Relaxed structures: Ni2Cu7Sn3

In Ni2Cu7Sn3, every Ni atom was replaced by Co or Pd. Each began in the structure of Ni2Cu7Sn3, and the atoms and the lattice relaxed within its symmetry.

Ni2Cu7Sn3 (Imm2), relaxed in PBEsol:
{"group": "Imm2", "cell": {"a": 3.833, "b": 11.4, "c": 7.372}, "sites": [["Cu", "2a", 0, 0, 0.506], ["Cu", "2b", 0, 0.5, 0.2463], ["Cu", "2b", 0, 0.5, 0.7507], ["Cu", "4d", 0, 0.1613, 0.253], ["Cu", "4d", 0, 0.3346, 0.497], ["Ni", "4d", 0, 0.1704, 0.7487], ["Sn", "2a", 0, 0, 0.9875], ["Sn", "4d", 0, 0.3296, 0.0062]]}

Ni2Cu7Sn3 (Imm2), relaxed in r2SCAN+rVV10:
{"group": "Imm2", "cell": {"a": 3.857, "b": 11.478, "c": 7.282}, "sites": [["Cu", "2a", 0, 0, 0.494], ["Cu", "2b", 0, 0.5, 0.2489], ["Cu", "2b", 0, 0.5, 0.7539], ["Cu", "4d", 0, 0.1614, 0.7469], ["Cu", "4d", 0, 0.3347, 0.5032], ["Ni", "4d", 0, 0.17, 0.2515], ["Sn", "2a", 0, 0, 0.0122], ["Sn", "4d", 0, 0.3293, 0.9939]]}

Ni2Cu7Sn3 (Imm2), relaxed in HSE06:
{"group": "Imm2", "cell": {"a": 3.972, "b": 11.761, "c": 7.147}, "sites": [["Cu", "2a", 0, 0, 0.5091], ["Cu", "2b", 0, 0.5, 0.2445], ["Cu", "2b", 0, 0.5, 0.7523], ["Cu", "4d", 0, 0.1593, 0.2549], ["Cu", "4d", 0, 0.3349, 0.4946], ["Ni", "4d", 0, 0.1705, 0.7472], ["Sn", "2a", 0, 0, 0.9836], ["Sn", "4d", 0, 0.3272, 0.0085]]}

Co2Cu7Sn3 (Imm2), spin-polarized, relaxed in PBEsol:
{"group": "Imm2", "cell": {"a": 3.813, "b": 11.358, "c": 7.392}, "sites": [["Co", "4d", 0, 0.1703, 0.2514], ["Cu", "2a", 0, 0, 0.4922], ["Cu", "2b", 0, 0.5, 0.2484], ["Cu", "2b", 0, 0.5, 0.756], ["Cu", "4d", 0, 0.1594, 0.7461], ["Cu", "4d", 0, 0.3352, 0.5041], ["Sn", "2a", 0, 0, 0.016], ["Sn", "4d", 0, 0.3275, 0.9921]]}

Pd2Cu7Sn3 (Imm2), relaxed in r2SCAN+rVV10:
{"group": "Imm2", "cell": {"a": 3.843, "b": 11.603, "c": 7.68}, "sites": [["Cu", "2a", 0, 0, 0.491], ["Cu", "2b", 0, 0.5, 0.2485], ["Cu", "2b", 0, 0.5, 0.751], ["Cu", "4d", 0, 0.1623, 0.2492], ["Cu", "4d", 0, 0.3364, 0.5063], ["Pd", "4d", 0, 0.166, 0.7501], ["Sn", "2a", 0, 0, 0.0011], ["Sn", "4d", 0, 0.3334, 0.9985]]}

Pd2Cu7Sn3 (Imm2), relaxed in HSE06:
{"group": "Imm2", "cell": {"a": 3.983, "b": 11.917, "c": 7.472}, "sites": [["Cu", "2a", 0, 0, 0.25], ["Cu", "2a", 0, 0, 0.7509], ["Cu", "2b", 0, 0.5, 0.49], ["Cu", "4d", 0, 0.1633, 0.5047], ["Cu", "4d", 0, 0.3347, 0.2506], ["Pd", "4d", 0, 0.3354, 0.7488], ["Sn", "2b", 0, 0.5, 0.0027], ["Sn", "4d", 0, 0.1673, 0.999]]}

Pd2Cu7Sn3 (Imm2), held on the lattice of Ni2Cu7Sn3, relaxed in r2SCAN:
{"group": "Imm2", "cell": {"a": 3.884, "b": 11.544, "c": 7.286}, "sites": [["Cu", "2a", 0, 0, 0.2521], ["Cu", "2a", 0, 0, 0.7498], ["Cu", "2b", 0, 0.5, 0.4846], ["Cu", "4d", 0, 0.1637, 0.5065], ["Cu", "4d", 0, 0.3328, 0.2505], ["Pd", "4d", 0, 0.3374, 0.7489], ["Sn", "2b", 0, 0.5, 0.0084], ["Sn", "4d", 0, 0.1658, 0.9966]]}

Pd2Cu7Sn3 (Imm2), held on the lattice of Ni2Cu7Sn3, relaxed in PBEsol:
{"group": "Imm2", "cell": {"a": 3.832, "b": 11.401, "c": 7.373}, "sites": [["Cu", "2a", 0, 0, 0.2501], ["Cu", "2a", 0, 0, 0.7485], ["Cu", "2b", 0, 0.5, 0.5127], ["Cu", "4d", 0, 0.1639, 0.4943], ["Cu", "4d", 0, 0.3341, 0.7496], ["Pd", "4d", 0, 0.3364, 0.2509], ["Sn", "2b", 0, 0.5, 0.9937], ["Sn", "4d", 0, 0.1659, 0.0027]]}

Pd2Cu7Sn3 (Imm2), held on the lattice of Ni2Cu7Sn3, relaxed in HSE06:
{"group": "Imm2", "cell": {"a": 3.973, "b": 11.76, "c": 7.145}, "sites": [["Cu", "2a", 0, 0, 0.4846], ["Cu", "2b", 0, 0.5, 0.2522], ["Cu", "2b", 0, 0.5, 0.75], ["Cu", "4d", 0, 0.168, 0.2514], ["Cu", "4d", 0, 0.3364, 0.5057], ["Pd", "4d", 0, 0.1625, 0.7481], ["Sn", "2a", 0, 0, 0.0081], ["Sn", "4d", 0, 0.3334, 0.9974]]}
